Relaxed structures: TeO3

In TeO3, one Te atom in 8 was replaced by V, Se or Ta. All runs used one cell of 32 atoms, in which the atoms and the lattice relaxed.

TeO3 (R-3c), relaxed in r2SCAN+D3(BJ):
{"group": "R-3c", "cell": {"a": 4.913, "c": 13.067}, "sites": [["O", "18e", 0, 0.3611, 0.25], ["Te", "6b", 0, 0, 0]]}

V substituting for Te in TeO3 (R-3c), 1 in 8, spin-polarized, relaxed in r2SCAN:
{"group": "R-3", "cell": {"a": 9.89, "c": 13.059}, "sites": [["O", "18f", 0.0002, 0.1825, 0.2496], ["O", "18f", 0.0023, 0.3186, 0.7491], ["O", "18f", 0.0144, 0.1662, 0.9164], ["O", "18f", 0.0264, 0.8608, 0.4184], ["Te", "3a", 0, 0, 0], ["Te", "9d", 0, 0.5, 0.5], ["Te", "9e", 0, 0.5, 0], ["V", "3b", 0, 0, 0.5]]}

V substituting for Te in TeO3 (R-3c), 1 in 8, spin-polarized, relaxed in PBEsol:
{"group": "R-3", "cell": {"a": 9.923, "c": 13.1}, "sites": [["O", "18f", 0.0002, 0.8206, 0.7501], ["O", "18f", 0.0024, 0.3214, 0.7492], ["O", "18f", 0.0115, 0.166, 0.9164], ["O", "18f", 0.0259, 0.8605, 0.419], ["Te", "3a", 0, 0, 0], ["Te", "9d", 0, 0.5, 0.5], ["Te", "9e", 0, 0.5, 0], ["V", "3b", 0, 0, 0.5]]}

V substituting for Te in TeO3 (R-3c), 1 in 8, spin-polarized, relaxed in r2SCAN+D3(BJ):
{"group": "R-3", "cell": {"a": 9.82, "c": 13.05}, "sites": [["O", "18f", 0.0001, 0.8197, 0.7501], ["O", "18f", 0.0019, 0.3204, 0.7495], ["O", "18f", 0.0126, 0.1662, 0.9165], ["O", "18f", 0.0239, 0.8584, 0.4184], ["Te", "3a", 0, 0, 0], ["Te", "9d", 0, 0.5, 0.5], ["Te", "9e", 0, 0.5, 0], ["V", "3b", 0, 0, 0.5]]}

Se substituting for Te in TeO3 (R-3c), 1 in 8, relaxed in r2SCAN:
{"group": "R-3", "cell": {"a": 9.811, "c": 12.984}, "sites": [["O", "18f", 0.0016, 0.1816, 0.2487], ["O", "18f", 0.0035, 0.3207, 0.747], ["O", "18f", 0.0122, 0.1661, 0.9161], ["O", "18f", 0.0144, 0.8538, 0.4204], ["Se", "3b", 0, 0, 0.5], ["Te", "3a", 0, 0, 0], ["Te", "9d", 0, 0.5, 0.5], ["Te", "9e", 0, 0.5, 0]]}

Se substituting for Te in TeO3 (R-3c), 1 in 8, relaxed in PBEsol:
{"group": "R-3", "cell": {"a": 9.855, "c": 13.035}, "sites": [["O", "18f", 0.0014, 0.179, 0.2488], ["O", "18f", 0.0036, 0.3233, 0.7469], ["O", "18f", 0.0097, 0.1661, 0.9161], ["O", "18f", 0.0126, 0.852, 0.4205], ["Se", "3b", 0, 0, 0.5], ["Te", "3a", 0, 0, 0], ["Te", "9d", 0, 0.5, 0.5], ["Te", "9e", 0, 0.5, 0]]}

Se substituting for Te in TeO3 (R-3c), 1 in 8, relaxed in r2SCAN+D3(BJ):
{"group": "R-3", "cell": {"a": 9.751, "c": 12.972}, "sites": [["O", "18f", 0.0015, 0.18, 0.2488], ["O", "18f", 0.0034, 0.3222, 0.747], ["O", "18f", 0.0106, 0.1661, 0.9161], ["O", "18f", 0.0131, 0.8525, 0.4204], ["Se", "3b", 0, 0, 0.5], ["Te", "3a", 0, 0, 0], ["Te", "9d", 0, 0.5, 0.5], ["Te", "9e", 0, 0.5, 0]]}

Ta substituting for Te in TeO3 (R-3c), 1 in 8, spin-polarized, relaxed in r2SCAN:
{"group": "R-3", "cell": {"a": 9.982, "c": 13.172}, "sites": [["O", "18f", 0.0007, 0.6846, 0.2478], ["O", "18f", 0.0022, 0.817, 0.7492], ["O", "18f", 0.0183, 0.1666, 0.9171], ["O", "18f", 0.0254, 0.8539, 0.4146], ["Ta", "3b", 0, 0, 0.5], ["Te", "3a", 0, 0, 0], ["Te", "9d", 0, 0.5, 0.5], ["Te", "9e", 0, 0.5, 0]]}

Ta substituting for Te in TeO3 (R-3c), 1 in 8, spin-polarized, relaxed in PBEsol (doubtful):
{"group": "R-3", "cell": {"a": 10.019, "c": 13.21}, "sites": [["O", "18f", 0.0007, 0.6821, 0.2477], ["O", "18f", 0.0024, 0.8196, 0.749], ["O", "18f", 0.0153, 0.1664, 0.917], ["O", "18f", 0.0248, 0.8536, 0.4152], ["Ta", "3b", 0, 0, 0.5], ["Te", "3a", 0, 0, 0], ["Te", "9d", 0, 0.5, 0.5], ["Te", "9e", 0, 0.5, 0]]}

Ta substituting for Te in TeO3 (R-3c), 1 in 8, spin-polarized, relaxed in r2SCAN+D3(BJ):
{"group": "R-3", "cell": {"a": 9.906, "c": 13.167}, "sites": [["O", "18f", 0.001, 0.6826, 0.2476], ["O", "18f", 0.0022, 0.8191, 0.7493], ["O", "18f", 0.0163, 0.1666, 0.9171], ["O", "18f", 0.0227, 0.8513, 0.4145], ["Ta", "3b", 0, 0, 0.5], ["Te", "3a", 0, 0, 0], ["Te", "9d", 0, 0.5, 0.5], ["Te", "9e", 0, 0.5, 0]]}
